Relaxed structures: Mg2Ga2Al3

In Mg2Ga2Al3, one Ga atom in 8 was replaced by Si or In. All runs used one cell of 28 atoms, in which the atoms and the lattice relaxed.

Mg2Ga2Al3 (C2/m), relaxed in PBEsol:
{"group": "C2/m", "cell": {"a": 9.475, "b": 4.044, "c": 6.657, "beta": 94.22}, "sites": [["Al", "2a", 0, 0, 0], ["Al", "4i", 0.1902, 0.5, 0.8739], ["Ga", "4i", 0.0966, 0, 0.6404], ["Mg", "4i", 0.1163, 0.5, 0.3234]]}

Mg2Ga2Al3 (C2/m), relaxed in HSE03:
{"group": "C2/m", "cell": {"a": 9.553, "b": 4.055, "c": 6.725, "beta": 94.38}, "sites": [["Al", "2a", 0, 0, 0], ["Al", "4i", 0.1891, 0.5, 0.8752], ["Ga", "4i", 0.0954, 0, 0.6419], ["Mg", "4i", 0.1175, 0.5, 0.3221]]}

Mg2Ga2Al3 (C2/m), relaxed in HSE06:
{"group": "C2/m", "cell": {"a": 9.553, "b": 4.048, "c": 6.718, "beta": 94.44}, "sites": [["Al", "2a", 0, 0, 0], ["Al", "4i", 0.1887, 0.5, 0.875], ["Ga", "4i", 0.0949, 0, 0.6423], ["Mg", "4i", 0.1182, 0.5, 0.3229]]}

Si substituting for Ga in Mg2Ga2Al3 (C2/m), 1 in 8, relaxed in r2SCAN:
28
Lattice="-0.5261 4.0378 6.5988 -0.5261 -4.0378 6.5988 9.506 0 -0.0511" pbc="T T T"
Al 0.032 0 0.016
Al 2.902 0 0.824
Mg 5.716 0 2.113
Ga 8.439 0 2.324
Ga 5.318 -2.026 4.21
Ga 5.318 2.026 4.21
Si 0.515 0 4.278
Mg 8.022 -2.036 4.428
Mg 3.247 0 4.415
Mg 8.022 2.036 4.428
Al 6.07 0 5.727
Al 1.34 -2.019 5.751
Al 1.34 2.019 5.751
Al 4.211 -2.016 6.563
Al -0.525 0 6.599
Al 4.211 2.016 6.563
Al 7.139 -2.014 7.377
Al 2.364 0 7.39
Al 7.139 2.014 7.377
Mg 0.435 -2.013 8.731
Mg 5.178 0 8.68
Mg 0.435 2.013 8.731
Ga 3.14 -2.011 8.933
Ga 7.887 0 8.913
Ga 3.14 2.011 8.933
Ga 0.034 0 10.828
Mg 2.747 0 11.047
Al 5.555 0 12.36

Si substituting for Ga in Mg2Ga2Al3 (C2/m), 1 in 8, relaxed in PBEsol:
28
Lattice="-0.5085 4.0411 6.5764 -0.5085 -4.0411 6.5764 9.526 0 -0.0239" pbc="T T T"
Al 0.03 0 0.018
Al 2.892 0 0.83
Mg 5.721 0 2.118
Ga 8.442 0 2.358
Ga 5.36 -2.026 4.194
Ga 5.36 2.026 4.194
Si 0.542 0 4.258
Mg 8.065 -2.033 4.437
Mg 3.272 0 4.398
Mg 8.065 2.033 4.437
Al 1.377 -2.019 5.729
Al 6.12 0 5.719
Al 1.377 2.019 5.729
Al 4.238 -2.017 6.549
Al 4.238 2.017 6.549
Al -0.504 0 6.585
Al 7.157 -2.016 7.383
Al 2.368 0 7.381
Al 7.157 2.016 7.383
Mg 0.451 -2.024 8.723
Mg 5.203 0 8.669
Mg 0.451 2.024 8.723
Ga 3.158 -2.013 8.922
Ga 7.911 0 8.926
Ga 3.158 2.013 8.922
Ga 0.081 0 10.783
Mg 2.796 0 11.009
Al 5.621 0 12.326

Si substituting for Ga in Mg2Ga2Al3 (C2/m), 1 in 8, relaxed in HSE03:
28
Lattice="-0.5165 4.0633 6.6304 -0.5165 -4.0633 6.6304 9.5804 0 -0.0316" pbc="T T T"
Al 0.047 0 0.03
Al 2.914 0 0.832
Mg 5.76 0 2.114
Ga 8.497 0 2.367
Ga 5.383 -2.038 4.231
Ga 5.383 2.038 4.231
Si 0.525 0 4.308
Mg 3.271 0 4.426
Mg 8.103 -2.044 4.485
Mg 8.103 2.044 4.485
Al 1.376 -2.027 5.776
Al 6.135 0 5.768
Al 1.376 2.027 5.776
Al 4.241 -2.026 6.588
Al -0.502 0 6.645
Al 4.241 2.026 6.588
Al 7.208 -2.028 7.431
Al 2.378 0 7.434
Al 7.208 2.028 7.431
Mg 5.231 0 8.713
Mg 0.457 -2.035 8.795
Mg 0.457 2.035 8.795
Ga 3.182 -2.023 8.981
Ga 7.955 0 8.986
Ga 3.182 2.023 8.981
Ga 0.061 0 10.882
Mg 2.795 0 11.098
Al 5.631 0 12.432

Si substituting for Ga in Mg2Ga2Al3 (C2/m), 1 in 8, relaxed in HSE06:
28
Lattice="-0.5184 4.0558 6.625 -0.5184 -4.0558 6.625 9.5799 0 -0.0343" pbc="T T T"
Al 0.049 0 0.031
Al 2.916 0 0.833
Mg 5.764 0 2.115
Ga 8.501 0 2.36
Ga 5.377 -2.035 4.228
Ga 5.377 2.035 4.228
Si 0.521 0 4.304
Mg 3.267 0 4.417
Mg 8.095 -2.04 4.475
Mg 8.095 2.04 4.475
Al 1.373 -2.024 5.769
Al 6.129 0 5.76
Al 1.373 2.024 5.769
Al 4.237 -2.022 6.581
Al -0.502 0 6.64
Al 4.237 2.022 6.581
Al 7.209 -2.024 7.424
Al 2.378 0 7.43
Al 7.209 2.024 7.424
Mg 5.233 0 8.708
Mg 0.46 -2.03 8.792
Mg 0.46 2.03 8.792
Ga 3.185 -2.02 8.971
Ga 7.956 0 8.974
Ga 3.185 2.02 8.971
Ga 0.051 0 10.875
Mg 2.786 0 11.081
Al 5.623 0 12.419

In substituting for Ga in Mg2Ga2Al3 (C2/m), 1 in 8, relaxed in r2SCAN:
28
Lattice="-0.4962 4.0489 6.7301 -0.4962 -4.0489 6.7301 9.5274 0 -0.0074" pbc="T T T"
Al 2.929 0 0.875
Mg 5.693 0 2.192
Ga 8.384 0 2.311
In 0.697 0 4.209
Ga 5.336 -2.036 4.333
Ga 5.336 2.036 4.333
Mg 8.045 -2.057 4.528
Mg 8.045 2.057 4.528
Mg 3.438 0 4.691
Al 6.161 0 5.878
Al 1.37 -2.074 5.958
Al 1.37 2.074 5.958
Al 8.986 0 6.705
Al 4.311 -2.029 6.77
Al 4.311 2.029 6.77
Al 7.146 -2.011 7.548
Al 7.146 2.011 7.548
Al 2.45 0 7.576
Mg 0.44 -1.96 8.786
Mg 0.44 1.96 8.786
Mg 5.224 0 8.923
Ga 7.941 0 9.127
Ga 3.167 -2.025 9.162
Ga 3.167 2.025 9.162
Ga 0.093 0 11.049
Mg 2.81 0 11.334
Al 5.614 0 12.616
Al 8.471 0 13.404

In substituting for Ga in Mg2Ga2Al3 (C2/m), 1 in 8, relaxed in PBEsol:
28
Lattice="-0.456 4.0721 6.6886 -0.456 -4.0721 6.6886 9.505 0 0.0479" pbc="T T T"
Al 2.888 0 0.907
Mg 5.665 0 2.218
Ga 8.354 0 2.368
In 0.768 0 4.148
Ga 5.376 -2.05 4.325
Ga 5.376 2.05 4.325
Mg 8.083 -2.061 4.544
Mg 8.083 2.061 4.544
Mg 3.49 0 4.699
Al 1.428 -2.082 5.913
Al 6.206 0 5.869
Al 1.428 2.082 5.913
Al 9.01 0 6.705
Al 4.333 -2.046 6.763
Al 4.333 2.046 6.763
Al 7.15 -2.023 7.557
Al 2.467 0 7.558
Al 7.15 2.023 7.557
Mg 0.457 -1.959 8.728
Mg 0.457 1.959 8.728
Mg 5.233 0 8.902
Ga 7.943 0 9.134
Ga 3.173 -2.039 9.161
Ga 3.173 2.039 9.161
Ga 0.187 0 10.958
Mg 2.896 0 11.291
Al 5.697 0 12.572
Al 8.542 0 13.377

In substituting for Ga in Mg2Ga2Al3 (C2/m), 1 in 8, relaxed in HSE03:
28
Lattice="-0.4774 4.0781 6.7632 -0.4774 -4.0781 6.7632 9.5861 0 0.0236" pbc="T T T"
Al 2.938 0 0.889
Mg 5.727 0 2.228
Ga 8.44 0 2.358
In 0.744 0 4.211
Ga 5.392 -2.05 4.371
Ga 5.392 2.05 4.371
Mg 8.12 -2.065 4.571
Mg 8.12 2.065 4.571
Mg 3.488 0 4.757
Al 6.235 0 5.926
Al 1.407 -2.086 5.987
Al 1.407 2.086 5.987
Al 4.369 -2.044 6.833
Al 9.058 0 6.752
Al 4.369 2.044 6.833
Al 7.199 -2.026 7.615
Al 2.486 0 7.629
Al 7.199 2.026 7.615
Mg 0.455 -1.971 8.808
Mg 0.455 1.971 8.808
Mg 5.275 0 8.992
Ga 3.191 -2.044 9.239
Ga 8.009 0 9.2
Ga 3.191 2.044 9.239
Ga 0.146 0 11.091
Mg 2.875 0 11.421
Al 5.703 0 12.697
Al 8.556 0 13.488

In substituting for Ga in Mg2Ga2Al3 (C2/m), 1 in 8, relaxed in HSE06:
28
Lattice="-0.4837 4.0633 6.7547 -0.4837 -4.0633 6.7547 9.6053 0 0.0161" pbc="T T T"
Al 2.954 0 0.883
Mg 5.75 0 2.232
Ga 8.465 0 2.345
In 0.733 0 4.213
Ga 5.389 -2.043 4.365
Ga 5.389 2.043 4.365
Mg 8.119 -2.057 4.545
Mg 8.119 2.057 4.545
Mg 3.48 0 4.744
Al 6.239 0 5.91
Al 1.398 -2.08 5.98
Al 1.398 2.08 5.98
Al 9.062 0 6.734
Al 4.381 -2.036 6.824
Al 4.381 2.036 6.824
Al 7.209 -2.017 7.602
Al 2.493 0 7.617
Al 7.209 2.017 7.602
Mg 0.461 -1.966 8.799
Mg 0.461 1.966 8.799
Mg 5.291 0 8.989
Ga 3.199 -2.036 9.221
Ga 8.029 0 9.178
Ga 3.199 2.036 9.221
Ga 0.131 0 11.08
Mg 2.862 0 11.401
Al 5.704 0 12.672
Al 8.551 0 13.457
